Relaxed structures: CrO2

One point defect at a time was put into CrO2: O vacancy; Cr vacancy; H interstitial. The perfect cell has 24 atoms. Its lattice was held, and the atoms relaxed.

A neutral O vacancy in CrO2 (P42/mnm), 24-atom cell, spin-polarized, relaxed in r2SCAN (VASP):
{"group": "Imm2", "cell": {"a": 6.248, "b": 11.675, "c": 6.248}, "sites": [["Cr", "2a", 0, 0, 0.4525], ["Cr", "2b", 0, 0.5, 0.5024], ["Cr", "4d", 0, 0.1392, 0.0066], ["Cr", "4d", 0, 0.2493, 0.5069], ["Cr", "4d", 0, 0.3797, 0.0052], ["O", "2a", 0, 0, 0.1708], ["O", "2b", 0, 0.5, 0.2026], ["O", "2b", 0, 0.5, 0.8042], ["O", "4d", 0, 0.2523, 0.2019], ["O", "4d", 0, 0.2569, 0.8062], ["O", "8e", 0.1915, 0.1188, 0.508], ["O", "8e", 0.2026, 0.3752, 0.4946]]}

A neutral Cr vacancy in CrO2 (P42/mnm), 24-atom cell, spin-polarized, relaxed in r2SCAN (VASP):
{"group": "Immm", "cell": {"a": 6.248, "b": 6.248, "c": 11.675}, "sites": [["Cr", "2c", 0, 0, 0.5], ["Cr", "4i", 0, 0, 0.24], ["Cr", "4j", 0, 0.5, 0.1185], ["Cr", "4j", 0, 0.5, 0.3735], ["O", "4g", 0, 0.3109, 0], ["O", "4h", 0, 0.3052, 0.5], ["O", "8l", 0, 0.3, 0.2457], ["O", "8m", 0.1935, 0, 0.3745], ["O", "8m", 0.213, 0, 0.1416]]}

A neutral H interstitial in CrO2 (P42/mnm), 24-atom cell, spin-polarized, relaxed in r2SCAN (VASP):
25
Lattice="-4.418 -4.418 0 4.418 -4.418 0 0 4.418 5.8374" pbc="T T T"
Cr 2.2 -2.202 0.048
O 1.383 -5.712 1.421
Cr 0.005 -4.411 1.449
O -1.361 -3.112 1.437
Cr 0.005 0.007 1.446
O 3.057 -3.112 1.458
O 1.383 -1.294 1.474
Cr -2.218 -2.202 2.847
O -0.784 -5.336 2.914
O 0.866 -3.515 2.925
Cr 2.232 -2.19 2.916
O -0.839 -0.919 2.914
O 0.83 0.914 2.9
Cr 0.154 -4.491 4.366
O -1.45 -3.289 4.366
O -2.986 -1.346 4.366
O 1.42 -1.232 4.366
Cr -0.044 0.004 4.366
H 2.353 0.353 4.366
O -1.367 1.32 4.366
O 0.866 -3.515 5.808
Cr 2.232 -2.19 5.817
O -0.839 -0.919 5.818
O 0.83 0.914 5.832
O -0.784 3.5 5.819

A neutral H interstitial in CrO2 (P42/mnm), 24-atom cell, spin-polarized, relaxed in PBEsol (VASP):
25
Lattice="-4.394 -4.394 0 4.394 -4.394 0 0 4.394 5.7806" pbc="T T T"
Cr 2.189 -2.19 0.048
O 1.379 -5.682 1.41
Cr 0.006 -4.386 1.435
O -1.354 -3.094 1.421
O 3.04 -3.094 1.445
Cr 0.006 0.008 1.431
O 1.379 -1.288 1.457
Cr -2.205 -2.19 2.819
O -0.775 -5.307 2.884
O 0.86 -3.492 2.899
Cr 2.223 -2.175 2.885
O -0.832 -0.914 2.889
O 0.823 0.913 2.871
Cr 0.159 -4.468 4.324
O -1.451 -3.285 4.324
O -2.969 -1.339 4.324
O 1.423 -1.208 4.324
Cr -0.05 0.013 4.324
H 2.32 0.311 4.324
O -1.361 1.318 4.324
O 0.86 -3.492 5.748
Cr 2.223 -2.175 5.763
O -0.832 -0.914 5.759
O 0.823 0.913 5.776
O -0.775 3.481 5.764
